Relaxed structures: Co4Al5Si

In Co4Al5Si, one Co atom in 12 (12-fold site) was replaced by Mn or Ga. All runs used one cell of 30 atoms, in which the atoms and the lattice relaxed.

Co4Al5Si (P-1), relaxed in r2SCAN:
{"group": "P-1", "cell": {"a": 3.965, "b": 5.465, "c": 6.318, "alpha": 91.2, "beta": 108.28, "gamma": 90.04}, "sites": [["Al", "1a", 0, 0, 0], ["Al", "2i", 0.3271, 0.5112, 0.6536], ["Al", "2i", 0.3281, 0.9939, 0.6564], ["Co", "2i", 0.1572, 0.7425, 0.3145], ["Co", "2i", 0.4919, 0.26, 0.9839], ["Si", "1c", 0, 0.5, 0]]}

Co4Al5Si (P-1), relaxed in PBEsol:
{"group": "P-1", "cell": {"a": 3.957, "b": 5.464, "c": 6.317, "alpha": 88.68, "beta": 71.76, "gamma": 89.94}, "sites": [["Al", "1a", 0, 0, 0], ["Al", "2i", 0.3261, 0.5111, 0.347], ["Al", "2i", 0.3285, 0.9932, 0.3435], ["Co", "2i", 0.1573, 0.7427, 0.6854], ["Co", "2i", 0.4916, 0.2605, 0.0167], ["Si", "1c", 0, 0.5, 0]]}

Co4Al5Si (P-1), relaxed in HSE06:
{"group": "P-1", "cell": {"a": 3.954, "b": 5.412, "c": 6.307, "alpha": 91.2, "beta": 108.27, "gamma": 90.03}, "sites": [["Al", "1a", 0, 0, 0], ["Al", "2i", 0.3273, 0.5106, 0.6544], ["Al", "2i", 0.328, 0.9961, 0.656], ["Co", "2i", 0.1568, 0.7417, 0.3138], ["Co", "2i", 0.4926, 0.2593, 0.9852], ["Si", "1c", 0, 0.5, 0]]}

Co4Al5Si (P-1), relaxed in HSE12s:
{"group": "P-1", "cell": {"a": 3.935, "b": 5.392, "c": 6.277, "alpha": 88.85, "beta": 71.74, "gamma": 89.92}, "sites": [["Al", "1a", 0, 0, 0], ["Al", "2i", 0.3271, 0.5105, 0.3449], ["Al", "2i", 0.3279, 0.9972, 0.3443], ["Co", "2i", 0.1565, 0.7417, 0.6875], ["Co", "2i", 0.4928, 0.2589, 0.014], ["Si", "1c", 0, 0.5, 0]]}

Mn substituting for Co (12-fold site) in Co4Al5Si (P-1), 1 in 12, spin-polarized, relaxed in r2SCAN:
30
Lattice="0.1288 -3.9971 -5.4873 -5.8936 1.9964 -5.4905 6.0284 5.9997 0.0019" pbc="T T T"
Al -3.713 0 -10.937
Co 0.141 2.016 -9.549
Al -3.736 -0.022 -8.283
Si 0.157 0.107 -8.165
Al -1.866 1.975 -8.181
Si 0.225 3.996 -8.244
Al -1.975 -2.01 -8.142
Co 2.064 0.001 -6.901
Co -3.978 2.004 -6.946
Co 2.046 3.992 -6.872
Co 0.276 6 -6.911
Co 0.27 2.01 -6.844
Al 0.086 -0.078 -5.56
Al -2.014 2.002 -5.563
Al 0.068 4.064 -5.557
Al -3.82 0.01 -5.468
Al -5.872 2.004 -5.485
Al 2.301 1.989 -5.511
Al 4.096 4.008 -5.507
Co 0.011 -2.01 -4.063
Co -1.769 0.024 -4.089
Mn -0.019 1.995 -4.053
Co 4.243 2.004 -4.068
Co -1.761 3.967 -4.071
Al 2.141 5.999 -2.811
Si -0.037 -0.09 -2.651
Al 2.288 2.017 -2.72
Al 4.022 4.031 -2.676
Co 0.15 1.99 -1.524
Al 3.967 3.988 -0.031

Mn substituting for Co (12-fold site) in Co4Al5Si (P-1), 1 in 12, spin-polarized, relaxed in PBEsol:
30
Lattice="0.1307 -3.974 -5.4671 -5.8859 1.9853 -5.4682 6.0204 5.9632 0.0009" pbc="T T T"
Al -3.696 0.001 -10.896
Co 0.133 2.003 -9.516
Al -3.732 -0.007 -8.259
Si 0.191 0.058 -8.178
Al -1.879 1.974 -8.155
Si 0.218 3.971 -8.206
Al -1.952 -1.99 -8.122
Co 2.063 0.001 -6.872
Co -3.959 1.991 -6.893
Co 0.268 1.989 -6.864
Co 2.053 3.97 -6.86
Co 0.275 5.964 -6.888
Al 0.118 -0.04 -5.498
Al 4.085 0 -5.501
Al -1.973 1.988 -5.531
Al 0.113 4.007 -5.494
Al 4.084 3.975 -5.49
Al -3.816 0.004 -5.435
Al 2.225 1.98 -5.43
Co -1.779 0.015 -4.069
Co 4.243 1.991 -4.055
Co -1.778 3.957 -4.064
Co -0.001 -2.003 -4.045
Mn -0.029 1.984 -4.011
Al 2.219 1.999 -2.77
Al 2.15 5.959 -2.794
Si 0.038 -0.057 -2.702
Al 4.006 3.993 -2.671
Co 0.142 1.984 -1.472
Al 0.01 0.007 -0.005

Ga substituting for Co (12-fold site) in Co4Al5Si (P-1), 1 in 12, relaxed in r2SCAN:
30
Lattice="0.1307 -3.9999 -5.514 -5.8834 2.0015 -5.5174 6.0242 6.0116 -0.006" pbc="T T T"
Al -5.718 -1.984 -11.008
Al -3.715 0.015 -10.994
Co 0.146 2.017 -9.604
Al -3.726 -0.007 -8.323
Si 0.239 4.009 -8.294
Al -1.989 -2.014 -8.162
Si 0.162 0.166 -8.174
Al -1.862 1.981 -8.229
Co -3.986 2.011 -6.979
Co 2.062 0.004 -6.935
Co 0.284 2.04 -6.867
Co 2.04 4.005 -6.911
Co 0.276 6.007 -6.939
Al 0.078 -0.121 -5.623
Al -2.049 2.009 -5.609
Al 2.354 1.997 -5.577
Al 0.053 4.106 -5.614
Al -3.812 0.004 -5.494
Al 4.088 -0.008 -5.536
Al 4.087 4.026 -5.52
Co 0.008 -1.998 -4.059
Co -1.734 0.051 -4.104
Ga 0.006 1.992 -4.139
Co 4.259 2.016 -4.092
Co -1.726 3.944 -4.079
Al 2.141 6.002 -2.838
Al 2.312 2.018 -2.728
Al 4.009 4.041 -2.693
Si -0.063 -0.126 -2.617
Co 0.154 1.987 -1.602

Ga substituting for Co (12-fold site) in Co4Al5Si (P-1), 1 in 12, relaxed in PBEsol:
30
Lattice="0.1345 -3.9808 -5.5413 -5.8672 1.9902 -5.539 6.0115 5.9808 -0.0091" pbc="T T T"
Al -5.697 -1.973 -11.052
Al -3.694 0.012 -11.036
Co 0.151 1.999 -9.666
Al -3.71 -0.005 -8.363
Al -1.856 1.97 -8.279
Si 0.241 3.985 -8.336
Al -1.967 -2.001 -8.183
Si 0.16 0.148 -8.214
Co 2.06 0.004 -6.971
Co -3.972 1.999 -7.006
Co 0.29 2.036 -6.954
Co 0.285 5.971 -6.971
Co 2.04 3.983 -6.944
Al -2.013 1.996 -5.659
Al 0.09 -0.106 -5.641
Al 4.083 -0.007 -5.577
Al 2.322 1.987 -5.585
Al 4.092 4.004 -5.553
Al 0.057 4.066 -5.641
Al -3.799 0.002 -5.511
Co 0.007 -1.985 -4.059
Co -1.727 0.06 -4.122
Ga 0.021 1.98 -4.136
Co 4.252 2.005 -4.118
Co -1.724 3.913 -4.102
Al 2.146 5.971 -2.859
Al 2.289 2.006 -2.757
Al 3.997 4.016 -2.707
Si -0.065 -0.115 -2.619
Co 0.152 1.974 -1.568

Ga substituting for Co (12-fold site) in Co4Al5Si (P-1), 1 in 12, relaxed in HSE06:
30
Lattice="0.1282 -4.002 -5.4264 -5.8999 2.0048 -5.4344 6.0475 6.0262 -0.0111" pbc="T T T"
Al -5.749 -1.991 -10.846
Al -3.736 0.025 -10.83
Co 0.144 2.041 -9.427
Al -3.748 -0.004 -8.19
Si 0.254 4.032 -8.178
Si 0.214 0.204 -8.064
Al -1.863 1.989 -8.099
Al -2.03 -2.025 -8.048
Co -4.005 2.021 -6.881
Co 2.071 0.006 -6.822
Co 2.048 4.021 -6.807
Co 0.279 6.026 -6.843
Co 0.29 2.04 -6.692
Al 0.067 -0.143 -5.552
Al -2.11 2.022 -5.495
Al 2.403 1.997 -5.52
Al 0.068 4.148 -5.527
Al -3.83 0.018 -5.424
Al 4.095 -0.015 -5.422
Al 4.057 4.045 -5.398
Ga -0.013 1.997 -4.108
Co 0.005 -2.005 -4.045
Co -1.734 0.051 -4.04
Co 4.274 2.026 -4.021
Co -1.699 3.945 -3.996
Al 2.145 6.011 -2.793
Al 2.354 2.03 -2.662
Si -0.035 -0.149 -2.609
Al 4.039 4.059 -2.65
Co 0.166 2.001 -1.654

Ga substituting for Co (12-fold site) in Co4Al5Si (P-1), 1 in 12, relaxed in HSE12s:
30
Lattice="0.1271 -3.9858 -5.4124 -5.8745 2 -5.4234 6.0145 5.9987 -0.0083" pbc="T T T"
Al -5.729 -1.982 -10.823
Al -3.714 0.028 -10.807
Co 0.141 2.034 -9.403
Al -3.74 0.002 -8.174
Si 0.247 4.016 -8.158
Al -1.858 1.979 -8.085
Al -2.022 -2.011 -8.022
Si 0.202 0.2 -8.042
Co -3.999 2.007 -6.862
Co 2.051 0.008 -6.808
Co 2.025 4.008 -6.795
Co 0.261 6.002 -6.826
Co 0.275 2.029 -6.679
Al 0.072 -0.143 -5.532
Al -2.101 2.017 -5.487
Al 2.385 1.992 -5.509
Al 0.065 4.133 -5.514
Al -3.813 0.015 -5.418
Al 4.071 -0.015 -5.406
Al 4.032 4.028 -5.376
Ga -0.004 1.991 -4.088
Co 0.011 -2 -4.044
Co -1.717 0.06 -4.029
Co 4.256 2.016 -4.007
Co -1.687 3.927 -3.991
Al 2.128 5.987 -2.785
Al 2.337 2.015 -2.651
Si -0.038 -0.151 -2.6
Al 4.017 4.043 -2.645
Co 0.162 1.988 -1.625
